Relaxed structures: TaN

In TaN, every N atom was replaced by C or P. Each began in the structure of TaN, and the atoms and the lattice relaxed within its symmetry.

TaN (P-6m2), relaxed in SCAN (VASP):
{"group": "P-6m2", "cell": {"a": 2.927, "c": 2.879}, "sites": [["N", "1e", "2/3", "1/3", 0], ["Ta", "1b", 0, 0, 0.5]]}

TaN (P-6m2), relaxed in PBE (CP2K):
{"group": "P-6m2", "cell": {"a": 2.943, "c": 2.888}, "sites": [["N", "1e", "2/3", "1/3", 0], ["Ta", "1b", 0, 0, 0.5]]}

TaC (P-6m2), relaxed in SCAN (VASP):
{"group": "P-6m2", "cell": {"a": 3.032, "c": 2.853}, "sites": [["C", "1e", "2/3", "1/3", 0], ["Ta", "1b", 0, 0, 0.5]]}

TaC (P-6m2), relaxed in PBE (CP2K):
{"group": "P-6m2", "cell": {"a": 3.045, "c": 2.868}, "sites": [["C", "1e", "2/3", "1/3", 0], ["Ta", "1b", 0, 0, 0.5]]}

TaP (P-6m2), relaxed in SCAN (VASP):
{"group": "P-6m2", "cell": {"a": 3.299, "c": 3.3}, "sites": [["P", "1e", "2/3", "1/3", 0], ["Ta", "1b", 0, 0, 0.5]]}

TaC (P-6m2), held on the lattice of TaN, relaxed in LDA (GPAW):
{"group": "P-6m2", "cell": {"a": 2.905, "c": 2.848}, "sites": [["C", "1e", "2/3", "1/3", 0], ["Ta", "1b", 0, 0, 0.5]]}

TaC (P-6m2), held on the lattice of TaN, relaxed in SCAN (VASP):
{"group": "P-6m2", "cell": {"a": 2.927, "c": 2.879}, "sites": [["C", "1e", "2/3", "1/3", 0], ["Ta", "1b", 0, 0, 0.5]]}

TaC (P-6m2), held on the lattice of TaN, relaxed in PBE (CP2K):
{"group": "P-6m2", "cell": {"a": 2.943, "c": 2.888}, "sites": [["C", "1e", "2/3", "1/3", 0], ["Ta", "1b", 0, 0, 0.5]]}
